Crystal record: K3Rb5Pd4S4Se4 (P1)

K3Rb5Pd4S4Se4 was derived from Rb2PdSSe (Imm2) by rearranging the S and Se atoms into a pattern of space group Cm, then replacing 37.5% of the Rb by K in an ordered pattern.

Method
r2SCAN: meta-GGA DFT (VASP), gave the structure
HSE06: hybrid DFT (VASP), at the r2SCAN geometry

Computing times, on virtual CPUs of a shared Intel Xeon server
Method | k-points | One run
r2SCAN (VASP) | 3×3×3 | not given
r2SCAN (GPAW) | 3×3×3 | 26 min on 8 CPUs
mBEEF (VASP) | 3×3×3 | not given
HSE06 (VASP) | 2×2×2 | not given
One run is the wall time to compute the 20-atom cell from scratch, at fixed geometry with those k-points, plus any analysis of its bands, orbitals and charges, which differs between methods.

The formation energy's elemental references include the S8 molecule.

Structure
The crystal is triclinic (P1). Its primitive cell in fractional coordinates:
a, b, c = 8.337, 8.304, 8.298 Å; α, β, γ = 72.7°, 95.69°, 95.77°
S 0.1778 0.4475 0.4375
S 0.4275 0.6906 0.6942
S 0.6743 0.9488 0.9329
S 0.3587 0.0499 0.0362
Se 0.9264 0.1759 0.1963
Se 0.1056 0.7964 0.802
Se 0.6084 0.2901 0.3092
Se 0.8573 0.5583 0.5432
K 0.0192 0.7981 0.1875
K 0.5078 0.3047 0.6919
K 0.7578 0.9369 0.5598
Rb 0.2674 0.0496 0.437
Rb 0.7579 0.5552 0.9416
Rb 0.0157 0.189 0.7978
Rb 0.268 0.4325 0.0536
Rb 0.5093 0.6945 0.3018
Pd 0.3973 0.872 0.867
Pd 0.6361 0.1141 0.1149
Pd 0.8994 0.3687 0.3714
Pd 0.1492 0.6202 0.617

Properties
Property | Method and value
Band gap (eV) | r2SCAN gives 1.19, HSE06 gives 2.07
Formation energy (eV/atom) | r2SCAN gives −1.056
Volume per atom (Å³) | r2SCAN gives 27.21

In r2SCAN the gap is indirect.

Stability
At 0 K, the machine-learned potential MACE-MPA-0+D3(BJ) finds no imaginary vibration at the zone centre. Its r2SCAN energy of mixing from Rb2PdSSe and K2PdSSe in the Cm structure is +3 meV/atom.